Crystal record: AgCu2BiSe4 (I-42m)

AgCu2BiSe4 was modelled from AgCu2SbSe4 (I-42m) by replacing Sb by Bi.

Method
The geometry is from r2SCAN (500 eV cutoff) under symmetry constraints. Values from PBEsol, the machine-learned potential SevenNet-l3i5 and the hybrid HSE06 follow a separate relaxation.

Computing times, on virtual CPUs of a shared AMD EPYC server
Method | k-points | One run
r2SCAN | 9×9×9 | 3.1 min on 1 CPU
PBEsol | 9×9×9 | 1.8 min on 1 CPU
r2SCAN+D4 | 9×9×9 | 2.8 min on 1 CPU
HSE06 | 7×7×7 | 3.4 min on 12 CPUs
SevenNet-l3i5 | n/a | under 1 s on 1 CPU
One run is the wall time to compute the 8-atom cell from scratch, at fixed geometry with those k-points, plus any analysis of its bands, orbitals and charges, which differs between methods.

HSE06 tends to make a metal's bands too wide and its moments too large, so a GGA is often nearer to measurement. The density of states is a broadened average over interpolated bands, and can be 20% or more from the value at the Fermi level itself.

Structure
The crystal is tetragonal (I-42m). Its primitive cell in JSON:
{"lattice_angstrom": [[-2.917, 2.917, 5.8639], [2.917, -2.917, 5.8639], [2.917, 2.917, -5.8639]], "species": ["Cu", "Cu", "Se", "Se", "Se", "Se", "Ag", "Bi"], "fractional": [[0.25, 0.75, 0.5], [0.75, 0.25, 0.5], [0.0945, 0.6141, 0.0], [0.3859, 0.3859, 0.4804], [0.6141, 0.0945, 0.0], [0.9055, 0.9055, 0.5196], [0.0, 0.0, 0.0], [0.5, 0.5, 0.0]]}

Properties
Property | r2SCAN | PBEsol | SevenNet-l3i5 | HSE06
Formation energy (eV/atom) | −0.189 | −0.112 | −0.166 | −0.198
Volume per atom (Å³) | 24.95 | 24.23 | 25.63 | 25.15
Bulk modulus (GPa) | 59 | 63 | 53 | n/a
Density of states at E_F (states/eV per atom) | 0.57 | 0.60 | n/a | n/a
Shear modulus (GPa) | 13 | 14 | 9 | n/a
Debye temperature from elasticity (K) | 168 | 168 | 141 | n/a
Highest phonon at Γ (cm⁻¹) | n/a | 206 | 182 | 197

It has no band gap in r2SCAN, and the states at the Fermi level are mainly Se p and Cu d.

Stability
At 0 K, PBEsol finds no imaginary vibration at the zone centre.